Relaxed structures: FeIr6Pt

One point defect at a time was put into FeIr6Pt: Fe vacancy; Ir vacancy (next to 8 Ir and 4 Pt). The perfect cell has 32 atoms. Its lattice was held, and the atoms relaxed.

FeIr6Pt (P4/mmm), spin-polarized, relaxed in r2SCAN+rVV10:
{"group": "P4/mmm", "cell": {"a": 3.834, "c": 7.62}, "sites": [["Fe", "1a", 0, 0, 0], ["Ir", "1c", 0.5, 0.5, 0], ["Ir", "1d", 0.5, 0.5, 0.5], ["Ir", "4i", 0, 0.5, 0.2443], ["Pt", "1b", 0, 0, 0.5]]}

A neutral Fe vacancy in FeIr6Pt (P4/mmm), 32-atom cell, spin-polarized, relaxed in r2SCAN:
{"group": "I4/mmm", "cell": {"a": 7.692, "c": 15.288}, "sites": [["Fe", "2b", 0, 0, 0.5], ["Fe", "4c", 0, 0.5, 0], ["Ir", "8f", 0.25, 0.25, 0.25], ["Ir", "8h", 0.2472, 0.2472, 0], ["Ir", "16n", 0, 0.2479, 0.1215], ["Ir", "16n", 0, 0.25, 0.3776], ["Pt", "4d", 0, 0.5, 0.25], ["Pt", "4e", 0, 0, 0.2489]]}

A neutral Fe vacancy in FeIr6Pt (P4/mmm), 32-atom cell, spin-polarized, relaxed in PBEsol:
{"group": "I4/mmm", "cell": {"a": 7.629, "c": 15.193}, "sites": [["Fe", "2b", 0, 0, 0.5], ["Fe", "4c", 0, 0.5, 0], ["Ir", "8f", 0.25, 0.25, 0.25], ["Ir", "8h", 0.2492, 0.2492, 0], ["Ir", "16n", 0, 0.2485, 0.1203], ["Ir", "16n", 0, 0.2503, 0.3783], ["Pt", "4d", 0, 0.5, 0.25], ["Pt", "4e", 0, 0, 0.2488]]}

A neutral Fe vacancy in FeIr6Pt (P4/mmm), 32-atom cell, spin-polarized, relaxed in r2SCAN+rVV10:
{"group": "I4/mmm", "cell": {"a": 7.668, "c": 15.24}, "sites": [["Fe", "2b", 0, 0, 0.5], ["Fe", "4c", 0, 0.5, 0], ["Ir", "8f", 0.25, 0.25, 0.25], ["Ir", "8h", 0.2473, 0.2473, 0], ["Ir", "16n", 0, 0.2478, 0.1214], ["Ir", "16n", 0, 0.25, 0.3777], ["Pt", "4d", 0, 0.5, 0.25], ["Pt", "4e", 0, 0, 0.249]]}

A neutral Ir vacancy (next to 8 Ir and 4 Pt) in FeIr6Pt (P4/mmm), 32-atom cell, spin-polarized, relaxed in r2SCAN:
{"group": "I4/mmm", "cell": {"a": 7.692, "c": 15.288}, "sites": [["Fe", "8f", 0.25, 0.25, 0.25], ["Ir", "2b", 0, 0, 0.5], ["Ir", "4c", 0, 0.5, 0], ["Ir", "4d", 0, 0.5, 0.25], ["Ir", "4e", 0, 0, 0.2492], ["Ir", "16n", 0, 0.2476, 0.1264], ["Ir", "16n", 0, 0.2502, 0.3722], ["Pt", "8h", 0.246, 0.246, 0]]}

A neutral Ir vacancy (next to 8 Ir and 4 Pt) in FeIr6Pt (P4/mmm), 32-atom cell, spin-polarized, relaxed in PBEsol:
{"group": "I4/mmm", "cell": {"a": 7.629, "c": 15.193}, "sites": [["Fe", "8f", 0.25, 0.25, 0.25], ["Ir", "2b", 0, 0, 0.5], ["Ir", "4c", 0, 0.5, 0], ["Ir", "4d", 0, 0.5, 0.25], ["Ir", "4e", 0, 0, 0.2494], ["Ir", "16n", 0, 0.2479, 0.1278], ["Ir", "16n", 0, 0.2506, 0.3712], ["Pt", "8h", 0.246, 0.246, 0]]}

A neutral Ir vacancy (next to 8 Ir and 4 Pt) in FeIr6Pt (P4/mmm), 32-atom cell, spin-polarized, relaxed in r2SCAN+rVV10:
{"group": "I4/mmm", "cell": {"a": 7.668, "c": 15.24}, "sites": [["Fe", "8f", 0.25, 0.25, 0.25], ["Ir", "2b", 0, 0, 0.5], ["Ir", "4c", 0, 0.5, 0], ["Ir", "4d", 0, 0.5, 0.25], ["Ir", "4e", 0, 0, 0.2493], ["Ir", "16n", 0, 0.2475, 0.1264], ["Ir", "16n", 0, 0.2502, 0.3722], ["Pt", "8h", 0.2459, 0.2459, 0]]}
